BaMg2Cu3 (P4/mmm)

This crystal was modelled from CaMg2Au3 (P4/mmm) by replacing Ca by Ba, then replacing Au by Cu.

Method
We optimised the atoms and lattice with plane-wave r2SCAN in our DFT code, keeping the symmetry. For comparison we relaxed it with the hybrid HSE06 (our DFT code) and PBEsol (our DFT code).

Computing times, on virtual CPUs of a shared AMD EPYC server
Method | k-points | One run
r2SCAN (our DFT code) | 11×11×4 | 34 s on 1 CPU
r2SCAN (VASP) | 11×11×4 | not given
PBEsol (our DFT code) | 11×11×4 | 29 s on 1 CPU
r2SCAN+rVV10 (our DFT code) | 11×11×4 | 25 s on 1 CPU
MVS (VASP) | 11×11×4 | not given
HSE06 (our DFT code) | 9×9×3 | 30 s on 4 CPUs
One run is the wall time to compute the 6-atom cell from scratch, at fixed geometry with those k-points, plus any analysis of its bands, orbitals and charges, which differs between methods.

A machine-learned potential finds that this structure, once disturbed, distorts and gains at least 28 meV per atom. HSE06 tends to make a metal's bands too wide and its moments too large, so a GGA is often nearer to measurement. The density of states is a broadened average over interpolated bands, and can be 20% or more from the value at the Fermi level itself.

Structure
data_BaMg2Cu3
_symmetry_space_group_name_H-M 'P4/mmm'
_symmetry_Int_Tables_number 123
_cell_length_a 3.377
_cell_length_b 3.377
_cell_length_c 10.21
_cell_angle_alpha 90
_cell_angle_beta 90
_cell_angle_gamma 90
loop_
_atom_site_label
_atom_site_fract_x
_atom_site_fract_y
_atom_site_fract_z
Mg1 0 0 0.3549
Ba1 0 0 0
Cu1 0.5 0.5 0.5
Cu2 0.5 0.5 0.2387

Properties
Formation energy (eV/atom): r2SCAN gives 0.088, HSE06 gives 0.043, PBEsol gives 0.069
Volume per atom (Å³): r2SCAN gives 19.40, HSE06 gives 20.40, PBEsol gives 18.83
Bulk modulus (GPa): PBEsol gives 51
Density of states at E_F (states/eV per atom): r2SCAN gives 0.49, HSE06 gives 0.34, PBEsol gives 0.49
Shear modulus (GPa): PBEsol gives 25
Debye temperature from elasticity (K): PBEsol gives 265

It has no band gap in r2SCAN. It has none in HSE06 either.

Stability
At 0 K, PBEsol finds no imaginary vibration at the zone centre, though the machine-learned potential PET-OMat-S finds it unstable, with imaginary vibration in a supercell of 24 atoms (down to 57i cm⁻¹). In r2SCAN it is unstable against its elements.